Magnetic moments of Er3NiGaS7 (P63)

The starting structure is Materials Project mp-1191780.

VASP relaxed the atoms and the lattice in PBE, with PBE PAW potentials (S, Ni_pv, Ga_d, Er_3), a 520 eV cutoff, Gaussian smearing of 0.05 eV and 3×3×4 k-points along the computed cell's own vectors. The spins are collinear and spin–orbit coupling is left out, so no moment has an orbital part. An atom's moment is the part within a sphere round it, so the atoms' moments needn't add up to the cell's. In a test, such moments on V to Ni lay typically 0.2 to 0.4 μB from measured ordered moments. In a test, a search of spin orders like the one below ended with antiparallel spins for three in four known antiferromagnets, and with parallel ones for seven in eight ferromagnets.

Computing times, on virtual CPUs of a shared Intel Xeon server
Method | k-points | Work | Runs | Total CPU time
PBE (VASP) | 3×3×4 | 1 cell of 24 atoms, relaxed | 5 | 3.7 h
A total includes any relaxation, mostly from another method's geometry, and further runs for band edges, spin states, other properties or references, whose cells and meshes can differ.

The 4f electrons of Er are frozen in the core, as in Er³⁺, so no computed moment includes theirs. By Hund's rules the free ion has 9 μB, from spin and orbit together, and a crystal's field can lower that. The PBE formation energy is against the pure elements, each relaxed by the same method. It includes the fitted corrections of Wang et al. (2021) that the Materials Project uses: −0.503 eV for each S. In a test on known compounds, such values lay typically 0.05 eV per atom from measured enthalpies, and over 0.18 in one case of ten. It doesn't show whether the crystal is stable against other compounds.

Property | Method and value
Net spin moment of the 24-atom cell, without the 4f electrons of Er | PBE gives 0.00 μB
Formation energy | PBE gives −1.745 eV/atom
Volume | PBE gives 20.01 Å³ per atom

In PBE the state given has antiparallel spins that cancel, and a gap at the computed k-points. Its spins started with sizes of 3 μB on Ni. The crystal was first relaxed from a start with parallel spins, and one other pattern of signs was then tried at that geometry. That lay 53 meV per atom of Ni below the first state, so it was relaxed in its turn and is the one given. The first had parallel spins, with a net moment of 4.00 μB for this cell. An order that wasn't tried may lie lower. The relaxation kept the symmetry of the atoms and their starting spins. Any distortions of under 0.02 Å were then averaged out.

The crystal is hexagonal (P63). Its 24-atom cell in JSON:
{"lattice_angstrom": [[9.4914, 0.0, 0.0], [-4.7457, 8.2198, 0.0], [0.0, 0.0, 6.1544]], "species": ["S", "S", "S", "S", "S", "S", "S", "S", "S", "S", "S", "S", "S", "S", "Ni", "Ni", "Ga", "Ga", "Er", "Er", "Er", "Er", "Er", "Er"], "fractional": [[0.4811, 0.9148, 0.4423], [0.4336, 0.5189, 0.4423], [0.0852, 0.5664, 0.4423], [0.5189, 0.0852, 0.9423], [0.5664, 0.4811, 0.9423], [0.9148, 0.4336, 0.9423], [0.6667, 0.3333, 0.471], [0.3333, 0.6667, 0.971], [0.8983, 0.7678, 0.2734], [0.8695, 0.1017, 0.2734], [0.2322, 0.1305, 0.2734], [0.1017, 0.2322, 0.7734], [0.1305, 0.8983, 0.7734], [0.7678, 0.8695, 0.7734], [0.0, 0.0, 0.5151], [0.0, 0.0, 0.0151], [0.6667, 0.3333, 0.1034], [0.3333, 0.6667, 0.6034], [0.6247, 0.7807, 0.177], [0.156, 0.3753, 0.177], [0.2193, 0.844, 0.177], [0.3753, 0.2193, 0.677], [0.844, 0.6247, 0.677], [0.7807, 0.156, 0.677]]}

Spin moments in μB, without the 4f electrons of Er, in the same order of atoms:
PBE: −0.01 −0.01 −0.01 0.01 0.01 0.01 0.00 0.00 0.03 0.03 0.03 −0.03 −0.03 −0.03 1.12 −1.12 0.00 0.00 0.02 0.02 0.02 −0.02 −0.02 −0.02